Relaxed structures: BaLa2Zn3

One point defect at a time was put into BaLa2Zn3: Zn vacancy (14-fold site); Zn vacancy (13-fold site); Zn-on-La antisite. The perfect cell has 24 atoms. Its lattice was held, and the atoms relaxed.

A neutral Zn vacancy (14-fold site) in BaLa2Zn3 (P4/mmm), 24-atom cell, relaxed in r2SCAN:
{"group": "I4/mmm", "cell": {"a": 7.698, "c": 23.194}, "sites": [["Ba", "8f", 0.25, 0.25, 0.25], ["La", "16m", 0.2491, 0.2491, 0.4214], ["Zn", "2a", 0, 0, 0], ["Zn", "4c", 0, 0.5, 0], ["Zn", "4e", 0, 0, 0.1503], ["Zn", "4e", 0, 0, 0.3466], ["Zn", "8g", 0, 0.5, 0.1503]]}

A neutral Zn vacancy (14-fold site) in BaLa2Zn3 (P4/mmm), 24-atom cell, relaxed in PBEsol:
{"group": "I4/mmm", "cell": {"a": 7.559, "c": 22.754}, "sites": [["Ba", "8f", 0.25, 0.25, 0.25], ["La", "16m", 0.2481, 0.2481, 0.4217], ["Zn", "2a", 0, 0, 0], ["Zn", "4c", 0, 0.5, 0], ["Zn", "4e", 0, 0, 0.1503], ["Zn", "4e", 0, 0, 0.345], ["Zn", "8g", 0, 0.5, 0.1512]]}

A neutral Zn vacancy (13-fold site) in BaLa2Zn3 (P4/mmm), 24-atom cell, relaxed in r2SCAN:
{"group": "I4mm", "cell": {"a": 7.698, "c": 23.194}, "sites": [["Ba", "8c", 0.2461, 0.2461, 0.7499], ["La", "8c", 0.2444, 0.2444, 0.0779], ["La", "8c", 0.2447, 0.2447, 0.4221], ["Zn", "2a", 0, 0, 0.1539], ["Zn", "2a", 0, 0, 0.5074], ["Zn", "2a", 0, 0, 0.6475], ["Zn", "2a", 0, 0, 0.853], ["Zn", "2a", 0, 0, 0.9915], ["Zn", "4b", 0, 0.5, 0.1525], ["Zn", "4b", 0, 0.5, 0.3485], ["Zn", "4b", 0, 0.5, 0.4989]]}

A neutral Zn vacancy (13-fold site) in BaLa2Zn3 (P4/mmm), 24-atom cell, relaxed in PBEsol:
{"group": "I4mm", "cell": {"a": 7.559, "c": 22.754}, "sites": [["Ba", "8c", 0.2455, 0.2455, 0.7501], ["La", "8c", 0.2429, 0.2429, 0.4217], ["La", "8c", 0.2436, 0.2436, 0.0779], ["Zn", "2a", 0, 0, 0.1553], ["Zn", "2a", 0, 0, 0.5082], ["Zn", "2a", 0, 0, 0.6481], ["Zn", "2a", 0, 0, 0.8528], ["Zn", "2a", 0, 0, 0.9902], ["Zn", "4b", 0, 0.5, 0.1535], ["Zn", "4b", 0, 0.5, 0.3474], ["Zn", "4b", 0, 0.5, 0.4987]]}

A neutral Zn-on-La antisite in BaLa2Zn3 (P4/mmm), 24-atom cell, relaxed in r2SCAN:
{"group": "I4mm", "cell": {"a": 7.698, "c": 23.194}, "sites": [["Ba", "2a", 0, 0, 0.4917], ["Ba", "2a", 0, 0, 0.9945], ["Ba", "4b", 0, 0.5, 0.0066], ["La", "2a", 0, 0, 0.3272], ["La", "2a", 0, 0, 0.6644], ["La", "2a", 0, 0, 0.8106], ["La", "4b", 0, 0.5, 0.1717], ["La", "4b", 0, 0.5, 0.3312], ["Zn", "2a", 0, 0, 0.1881], ["Zn", "8c", 0.1866, 0.1866, 0.1111], ["Zn", "8c", 0.2289, 0.2289, 0.2404], ["Zn", "8c", 0.2369, 0.2369, 0.8996]]}

A neutral Zn-on-La antisite in BaLa2Zn3 (P4/mmm), 24-atom cell, relaxed in PBEsol:
{"group": "I4mm", "cell": {"a": 7.559, "c": 22.754}, "sites": [["Ba", "2a", 0, 0, 0.4982], ["Ba", "2a", 0, 0, 0.9951], ["Ba", "4b", 0, 0.5, 0.0052], ["La", "2a", 0, 0, 0.3279], ["La", "2a", 0, 0, 0.6659], ["La", "2a", 0, 0, 0.8131], ["La", "4b", 0, 0.5, 0.1715], ["La", "4b", 0, 0.5, 0.3294], ["Zn", "2a", 0, 0, 0.1855], ["Zn", "8c", 0.1942, 0.1942, 0.1086], ["Zn", "8c", 0.229, 0.229, 0.2412], ["Zn", "8c", 0.2421, 0.2421, 0.9007]]}
